Computed properties of AgC12 (P6/mmm)

AgC12 was built from LiC12 (P6/mmm) by replacing Li by Ag.

Method
The geometry is from rev-vdW-DF2 (VASP, 520 eV cutoff) under symmetry constraints. Values from LDA (GPAW) follow a separate relaxation.

Computing times, on virtual CPUs of a shared server
Method | k-points | One run
rev-vdW-DF2 (VASP) | 8×8×4 | not given
LDA (GPAW) | 8×8×4 | 2.4 min on 2 CPUs
r2SCAN (GPAW) | 8×8×4 | 3.6 min on 4 CPUs
One run is the wall time to compute the 13-atom cell from scratch, at fixed geometry with those k-points, plus any analysis of its bands, orbitals and charges, which differs between methods.

The cell's proportions changed by 40% as it relaxed. A machine-learned potential finds that this structure, once disturbed, distorts and gains at least 61 meV per atom. The density of states is a broadened average over interpolated bands, and can be 20% or more from the value at the Fermi level itself. The formation energy's elemental references include diamond-cubic C.

Structure
data_AgC12
_symmetry_space_group_name_H-M 'P6/mmm'
_symmetry_Int_Tables_number 191
_cell_length_a 4.263
_cell_length_b 4.263
_cell_length_c 9.73
_cell_angle_alpha 90
_cell_angle_beta 90
_cell_angle_gamma 120
loop_
_atom_site_label
_atom_site_fract_x
_atom_site_fract_y
_atom_site_fract_z
Ag1 0 0 0
C1 0 0.3334 0.3202

Properties
Method | Formation energy (eV/atom) | Volume per atom (Å³) | Density of states within 0.4 eV of E_F (states/eV per atom) | Highest phonon at Γ (cm⁻¹)
rev-vdW-DF2 | 0.139 | 11.78 | 0.08 | 1566
LDA | 0.221 | 10.77 | 0.09 | n/a

It has no band gap in rev-vdW-DF2, and the states at the Fermi level are mainly Ag s and C p.

Stability
At 0 K, rev-vdW-DF2 finds it unstable, with imaginary vibration at the zone centre (down to 31i cm⁻¹). In rev-vdW-DF2 it is unstable against its elements.